Relaxed structures: RhAuPb4

Films of RhAuPb4 with (100) faces were cut to different thicknesses. Each has the bulk's composition, and bare surfaces. The in-plane lattice was held at the bulk's, and all atoms relaxed.

The (100) surface of RhAuPb4 (I422), 7.0 Å film, relaxed in PBEsol (Quantum ESPRESSO):
12
Lattice="6.955 0 0 0 5.7704 0 0 0 18.7214" pbc="T T F"
Pb 1.551 1.187 6.619
Pb 5.404 4.583 6.619
Au 3.478 2.885 7.822
Rh 3.478 0 8.077
Pb 5.881 1.489 8.44
Pb 1.074 4.281 8.44
Pb 2.403 1.396 10.281
Pb 4.552 4.374 10.281
Rh 0 2.885 10.644
Au 0 0 10.899
Pb 5.029 1.698 12.103
Pb 1.926 4.073 12.103

The (100) surface of RhAuPb4 (I422), 10.4 Å film, relaxed in PBEsol (Quantum ESPRESSO):
18
Lattice="6.955 0 0 0 5.7704 0 0 0 22.2044" pbc="T T F"
Pb 1.556 1.109 6.496
Pb 5.399 4.661 6.496
Au 3.478 2.885 7.705
Rh 3.478 0 8.061
Pb 5.955 1.51 8.515
Pb 1 4.26 8.515
Pb 2.263 1.48 10.08
Pb 4.692 4.29 10.08
Au 0 0 11.102
Rh 0 2.885 11.102
Pb 4.692 1.48 12.124
Pb 2.263 4.29 12.124
Pb 1 1.51 13.689
Pb 5.955 4.26 13.689
Rh 3.478 0 14.143
Au 3.478 2.885 14.5
Pb 5.399 1.109 15.708
Pb 1.556 4.661 15.708

The (100) surface of RhAuPb4 (I422), 13.9 Å film, relaxed in PBEsol (Quantum ESPRESSO):
24
Lattice="6.955 0 0 0 5.7704 0 0 0 25.6874" pbc="T T F"
Pb 1.551 1.126 6.509
Pb 5.404 4.645 6.509
Au 3.478 2.885 7.675
Rh 3.478 0 8.045
Pb 5.943 1.494 8.551
Pb 1.012 4.277 8.551
Pb 2.266 1.503 10.059
Pb 4.689 4.268 10.059
Au 0 0 11.088
Rh 0 2.885 11.077
Pb 4.611 1.431 12.185
Pb 2.344 4.34 12.185
Pb 1.134 1.455 13.502
Pb 5.821 4.316 13.502
Rh 3.478 0 14.61
Au 3.478 2.885 14.599
Pb 5.744 1.382 15.629
Pb 1.211 4.388 15.629
Pb 2.465 1.391 17.137
Pb 4.49 4.379 17.137
Rh 0 2.885 17.642
Au 0 0 18.012
Pb 5.028 1.76 19.179
Pb 1.927 4.011 19.179
